Relaxed structures: Ti3In

In Ti3In, a fraction x of the Ti atoms was replaced by Hf. Every composition used one cell of 8 atoms with 6 of these sites, and the atoms and the lattice relaxed.

Ti3In (Fmmm), relaxed in r2SCAN (our DFT code):
{"group": "Fmmm", "cell": {"a": 5.726, "b": 5.729, "c": 8.78}, "sites": [["In", "4b", 0, 0, 0.5], ["Ti", "4a", 0, 0, 0], ["Ti", "8f", 0.25, 0.25, 0.25]]}

Ti3In (Fmmm), relaxed in PBEsol (our DFT code):
{"group": "Fmmm", "cell": {"a": 5.685, "b": 5.686, "c": 8.647}, "sites": [["In", "4b", 0, 0, 0.5], ["Ti", "4a", 0, 0, 0], ["Ti", "8f", 0.25, 0.25, 0.25]]}

Ti3In (Fmmm), relaxed in vdW-DF3-opt1 (Quantum ESPRESSO):
{"group": "Fmmm", "cell": {"a": 5.689, "b": 5.69, "c": 8.663}, "sites": [["In", "4b", 0, 0, 0.5], ["Ti", "4a", 0, 0, 0], ["Ti", "8f", 0.25, 0.25, 0.25]]}

Ti3In (Fmmm), relaxed in WC (GPAW):
{"group": "Fmmm", "cell": {"a": 5.682, "b": 5.683, "c": 8.643}, "sites": [["In", "4b", 0, 0, 0.5], ["Ti", "4a", 0, 0, 0], ["Ti", "8f", 0.25, 0.25, 0.25]]}

Ti3In (Fmmm), relaxed in r2SCAN+D3(BJ)-ATM (our DFT code):
{"group": "Fmmm", "cell": {"a": 5.703, "b": 5.706, "c": 8.737}, "sites": [["In", "4b", 0, 0, 0.5], ["Ti", "4a", 0, 0, 0], ["Ti", "8f", 0.25, 0.25, 0.25]]}

Ti3In (Fmmm), relaxed in HSE06 (our DFT code):
{"group": "Fmmm", "cell": {"a": 5.702, "b": 5.705, "c": 8.797}, "sites": [["In", "4b", 0, 0, 0.5], ["Ti", "4a", 0, 0, 0], ["Ti", "8f", 0.25, 0.25, 0.25]]}

Ti3In (Fmmm), relaxed in HISS (our DFT code):
{"group": "Fmmm", "cell": {"a": 5.681, "b": 5.682, "c": 8.805}, "sites": [["In", "4b", 0, 0, 0.5], ["Ti", "4a", 0, 0, 0], ["Ti", "8f", 0.25, 0.25, 0.25]]}

HfTi5In2 (Cmmm), relaxed in PBEsol (our DFT code):
{"group": "Cmmm", "cell": {"a": 5.775, "b": 8.699, "c": 5.777}, "sites": [["Hf", "2a", 0, 0, 0], ["In", "2b", 0, 0.5, 0], ["In", "2d", 0, 0, 0.5], ["Ti", "2c", 0, 0.5, 0.5], ["Ti", "8m", 0.25, 0.25, 0.2533]]}

HfTi5In2 (Cmmm), relaxed in r2SCAN+D3(BJ)-ATM (our DFT code):
{"group": "Cmmm", "cell": {"a": 5.792, "b": 8.806, "c": 5.794}, "sites": [["Hf", "2a", 0, 0, 0], ["In", "2b", 0, 0.5, 0], ["In", "2d", 0, 0, 0.5], ["Ti", "2c", 0, 0.5, 0.5], ["Ti", "8m", 0.25, 0.25, 0.2528]]}

HfTi5In2 (Cmmm), relaxed in HSE06 (our DFT code):
{"group": "Cmmm", "cell": {"a": 5.791, "b": 8.91, "c": 5.792}, "sites": [["Hf", "2a", 0, 0, 0], ["In", "2b", 0, 0.5, 0], ["In", "2d", 0, 0, 0.5], ["Ti", "2c", 0, 0.5, 0.5], ["Ti", "8m", 0.25, 0.25, 0.2529]]}

Hf3Ti3In2 (C222), relaxed in PBEsol (our DFT code):
{"group": "C222", "cell": {"a": 5.873, "b": 8.967, "c": 5.873}, "sites": [["Hf", "2c", 0, 0.5, 0.5], ["Hf", "4k", 0.25, 0.25, 0.7527], ["In", "2b", 0, 0.5, 0], ["In", "2d", 0, 0, 0.5], ["Ti", "2a", 0, 0, 0], ["Ti", "4k", 0.25, 0.25, 0.2482]]}

Hf3Ti3In2 (C222), relaxed in vdW-DF3-opt1 (Quantum ESPRESSO):
{"group": "C222", "cell": {"a": 5.881, "b": 8.986, "c": 5.881}, "sites": [["Hf", "2c", 0, 0.5, 0.5], ["Hf", "4k", 0.25, 0.25, 0.7529], ["In", "2b", 0, 0.5, 0], ["In", "2d", 0, 0, 0.5], ["Ti", "2a", 0, 0, 0], ["Ti", "4k", 0.25, 0.25, 0.2482]]}

Hf3Ti3In2 (C222), relaxed in WC (GPAW):
{"group": "C222", "cell": {"a": 5.875, "b": 8.976, "c": 5.875}, "sites": [["Hf", "2c", 0, 0.5, 0.5], ["Hf", "4k", 0.25, 0.25, 0.753], ["In", "2b", 0, 0.5, 0], ["In", "2d", 0, 0, 0.5], ["Ti", "2a", 0, 0, 0], ["Ti", "4k", 0.25, 0.25, 0.2484]]}

Hf3Ti3In2 (C222), relaxed in r2SCAN+D3(BJ)-ATM (our DFT code):
{"group": "C222", "cell": {"a": 5.9, "b": 9.058, "c": 5.899}, "sites": [["Hf", "2c", 0, 0.5, 0.5], ["Hf", "4k", 0.25, 0.25, 0.7525], ["In", "2b", 0, 0.5, 0], ["In", "2d", 0, 0, 0.5], ["Ti", "2a", 0, 0, 0], ["Ti", "4k", 0.25, 0.25, 0.2486]]}

Hf3Ti3In2 (C222), relaxed in HSE06 (our DFT code):
{"group": "C222", "cell": {"a": 5.923, "b": 9.146, "c": 5.919}, "sites": [["Hf", "2c", 0, 0.5, 0.5], ["Hf", "4k", 0.25, 0.25, 0.7531], ["In", "2b", 0, 0.5, 0], ["In", "2d", 0, 0, 0.5], ["Ti", "2a", 0, 0, 0], ["Ti", "4k", 0.25, 0.25, 0.249]]}

Hf3Ti3In2 (C222), relaxed in HISS (our DFT code):
{"group": "C222", "cell": {"a": 5.904, "b": 9.173, "c": 5.901}, "sites": [["Hf", "2c", 0, 0.5, 0.5], ["Hf", "4k", 0.25, 0.25, 0.7539], ["In", "2b", 0, 0.5, 0], ["In", "2d", 0, 0, 0.5], ["Ti", "2a", 0, 0, 0], ["Ti", "4k", 0.25, 0.25, 0.2497]]}

Hf5TiIn2 (C222), relaxed in PBEsol (our DFT code):
{"group": "C222", "cell": {"a": 5.993, "b": 9.148, "c": 5.996}, "sites": [["Hf", "2a", 0, 0, 0], ["Hf", "2b", 0, 0.5, 0], ["Hf", "2c", 0, 0.5, 0.5], ["Hf", "4k", 0.25, 0.25, 0.7484], ["In", "4k", 0.25, 0.25, 0.2529], ["Ti", "2d", 0, 0, 0.5]]}

Hf5TiIn2 (C222), relaxed in r2SCAN+D3(BJ)-ATM (our DFT code):
{"group": "C222", "cell": {"a": 6.021, "b": 9.256, "c": 6.022}, "sites": [["Hf", "2a", 0, 0, 0], ["Hf", "2b", 0, 0.5, 0], ["Hf", "2c", 0, 0.5, 0.5], ["Hf", "4k", 0.25, 0.25, 0.7482], ["In", "4k", 0.25, 0.25, 0.2526], ["Ti", "2d", 0, 0, 0.5]]}

Hf5TiIn2 (C222), relaxed in HSE06 (our DFT code):
{"group": "C222", "cell": {"a": 6.053, "b": 9.371, "c": 6.049}, "sites": [["Hf", "2a", 0, 0, 0], ["Hf", "2b", 0, 0.5, 0], ["Hf", "2c", 0, 0.5, 0.5], ["Hf", "4k", 0.25, 0.25, 0.7476], ["In", "4k", 0.25, 0.25, 0.2522], ["Ti", "2d", 0, 0, 0.5]]}

Hf3In (Fmmm), relaxed in r2SCAN (our DFT code):
{"group": "Fmmm", "cell": {"a": 6.099, "b": 6.102, "c": 9.363}, "sites": [["Hf", "4a", 0, 0, 0], ["Hf", "8f", 0.25, 0.25, 0.25], ["In", "4b", 0, 0, 0.5]]}

Hf3In (Fmmm), relaxed in PBEsol (our DFT code):
{"group": "Fmmm", "cell": {"a": 6.049, "b": 6.053, "c": 9.225}, "sites": [["Hf", "4a", 0, 0, 0], ["Hf", "8f", 0.25, 0.25, 0.25], ["In", "4b", 0, 0, 0.5]]}

Hf3In (Fmmm), relaxed in vdW-DF3-opt1 (Quantum ESPRESSO):
{"group": "Fmmm", "cell": {"a": 6.058, "b": 6.064, "c": 9.245}, "sites": [["Hf", "4a", 0, 0, 0], ["Hf", "8f", 0.25, 0.25, 0.25], ["In", "4b", 0, 0, 0.5]]}

Hf3In (Fmmm), relaxed in r2SCAN+D3(BJ)-ATM (our DFT code):
{"group": "Fmmm", "cell": {"a": 6.08, "b": 6.082, "c": 9.329}, "sites": [["Hf", "4a", 0, 0, 0], ["Hf", "8f", 0.25, 0.25, 0.25], ["In", "4b", 0, 0, 0.5]]}

Hf3In (Fmmm), relaxed in HSE06 (our DFT code):
{"group": "Fmmm", "cell": {"a": 6.114, "b": 6.123, "c": 9.44}, "sites": [["Hf", "4a", 0, 0, 0], ["Hf", "8f", 0.25, 0.25, 0.25], ["In", "4b", 0, 0, 0.5]]}

Hf3In (Fmmm), relaxed in HISS (our DFT code):
{"group": "Fmmm", "cell": {"a": 6.104, "b": 6.111, "c": 9.447}, "sites": [["Hf", "4a", 0, 0, 0], ["Hf", "8f", 0.25, 0.25, 0.25], ["In", "4b", 0, 0, 0.5]]}
